Relaxed structures: WVS4

The amount of P in WVS4 was varied, by putting it in place of one S atom (next to 3 W) in cells of 24 and 6 atoms. In each cell the atoms and the lattice relaxed.

P substituting for S (next to 3 W) in WVS4 (P-6m2), 6.25% P, spin-polarized, relaxed in PBE+D3(BJ) (VASP):
{"group": "P3m1", "cell": {"a": 6.312, "c": 11.667}, "sites": [["P", "1a", 0, 0, 0.8607], ["S", "1a", 0, 0, 0.1327], ["S", "1b", "1/3", "2/3", 0.3762], ["S", "1b", "1/3", "2/3", 0.6284], ["S", "3d", 0.002, 0.501, 0.1329], ["S", "3d", 0.3305, 0.1652, 0.6283], ["S", "3d", 0.3345, 0.1673, 0.3756], ["S", "3d", 0.5002, 0.0004, 0.8643], ["V", "1a", 0, 0, 0.4999], ["V", "3d", 0.5001, 0.0002, 0.5023], ["W", "1b", "1/3", "2/3", 0.9982], ["W", "3d", 0.3327, 0.1663, 0.9979]]}

P substituting for S (next to 3 W) in WVS4 (P-6m2), 25% P, spin-polarized, relaxed in PBE+D3(BJ) (VASP):
6
Lattice="2.7374 0 -1.5804 -2.7374 0 -1.5804 0 11.5373 0" pbc="T T T"
S -0.912 1.538 -1.58
V -0.912 5.818 -1.58
P -0.912 9.89 -1.58
S 0 4.355 0
S 0 7.298 0
W 0 11.482 0
